Relaxed structures: AgBGeO4

One point defect at a time was put into AgBGeO4: B vacancy; Ge vacancy; Ag vacancy. The perfect cell has 28 atoms. Its lattice was held, and the atoms relaxed.

A neutral B vacancy in AgBGeO4 (I-4), 28-atom cell, spin-polarized, relaxed in r2SCAN (VASP):
{"group": "I-4", "cell": {"a": 6.899, "c": 14.084}, "sites": [["Ag", "8g", 0.2077, 0.7639, 0.0885], ["B", "2b", 0, 0, 0.5], ["B", "2c", 0, 0.5, 0.25], ["B", "2d", 0, 0.5, 0.75], ["Ge", "8g", 0.226, 0.769, 0.3666], ["O", "8g", 0.0128, 0.6851, 0.3051], ["O", "8g", 0.0222, 0.1724, 0.562], ["O", "8g", 0.0588, 0.6719, 0.8067], ["O", "8g", 0.0875, 0.2267, 0.0505]]}

A neutral B vacancy in AgBGeO4 (I-4), 28-atom cell, spin-polarized, relaxed in PBEsol (VASP):
{"group": "I-4", "cell": {"a": 6.867, "c": 14.055}, "sites": [["Ag", "8g", 0.2069, 0.7596, 0.0876], ["B", "2b", 0, 0, 0.5], ["B", "2c", 0, 0.5, 0.25], ["B", "2d", 0, 0.5, 0.75], ["Ge", "8g", 0.2267, 0.769, 0.3666], ["O", "8g", 0.0094, 0.6861, 0.3053], ["O", "8g", 0.0192, 0.1739, 0.562], ["O", "8g", 0.0556, 0.6741, 0.8066], ["O", "8g", 0.087, 0.2282, 0.0493]]}

A neutral Ge vacancy in AgBGeO4 (I-4), 28-atom cell, spin-polarized, relaxed in r2SCAN (VASP):
{"group": "I-4", "cell": {"a": 6.899, "c": 14.084}, "sites": [["Ag", "4e", 0, 0, 0.1893], ["Ag", "4f", 0, 0.5, 0.0026], ["B", "8g", 0.2183, 0.2464, 0.366], ["Ge", "2b", 0, 0, 0.5], ["Ge", "2c", 0, 0.5, 0.25], ["Ge", "2d", 0, 0.5, 0.75], ["O", "8g", 0.0497, 0.2653, 0.3016], ["O", "8g", 0.0668, 0.754, 0.0916], ["O", "8g", 0.0844, 0.804, 0.5669], ["O", "8g", 0.0918, 0.3027, 0.8148]]}

A neutral Ge vacancy in AgBGeO4 (I-4), 28-atom cell, spin-polarized, relaxed in PBEsol (VASP) (doubtful):
{"group": "I-4", "cell": {"a": 6.867, "c": 14.055}, "sites": [["Ag", "4e", 0, 0, 0.1922], ["Ag", "4f", 0, 0.5, 0.0045], ["B", "8g", 0.2148, 0.2451, 0.3635], ["Ge", "2b", 0, 0, 0.5], ["Ge", "2c", 0, 0.5, 0.25], ["Ge", "2d", 0, 0.5, 0.75], ["O", "8g", 0.0433, 0.2556, 0.2993], ["O", "8g", 0.0582, 0.7408, 0.1013], ["O", "8g", 0.0875, 0.8022, 0.5661], ["O", "8g", 0.0931, 0.3022, 0.815]]}

A neutral Ag vacancy in AgBGeO4 (I-4), 28-atom cell, relaxed in r2SCAN (VASP):
{"group": "I-4", "cell": {"a": 6.899, "c": 14.084}, "sites": [["Ag", "2b", 0, 0, 0.5], ["Ag", "2c", 0, 0.5, 0.25], ["Ag", "2d", 0, 0.5, 0.75], ["B", "8g", 0.2467, 0.2491, 0.1231], ["Ge", "4e", 0, 0, 0.2472], ["Ge", "4f", 0, 0.5, 0.0029], ["O", "8g", 0.0759, 0.3006, 0.0698], ["O", "8g", 0.0768, 0.2979, 0.5661], ["O", "8g", 0.0769, 0.8001, 0.316], ["O", "8g", 0.0777, 0.7947, 0.8164]]}

A neutral Ag vacancy in AgBGeO4 (I-4), 28-atom cell, relaxed in PBEsol (VASP):
{"group": "I-4", "cell": {"a": 6.867, "c": 14.055}, "sites": [["Ag", "2b", 0, 0, 0.5], ["Ag", "2c", 0, 0.5, 0.25], ["Ag", "2d", 0, 0.5, 0.75], ["B", "8g", 0.2468, 0.2494, 0.1231], ["Ge", "4e", 0, 0, 0.2472], ["Ge", "4f", 0, 0.5, 0.0034], ["O", "8g", 0.0736, 0.2973, 0.0698], ["O", "8g", 0.0749, 0.797, 0.316], ["O", "8g", 0.0749, 0.2948, 0.566], ["O", "8g", 0.0755, 0.7918, 0.8166]]}
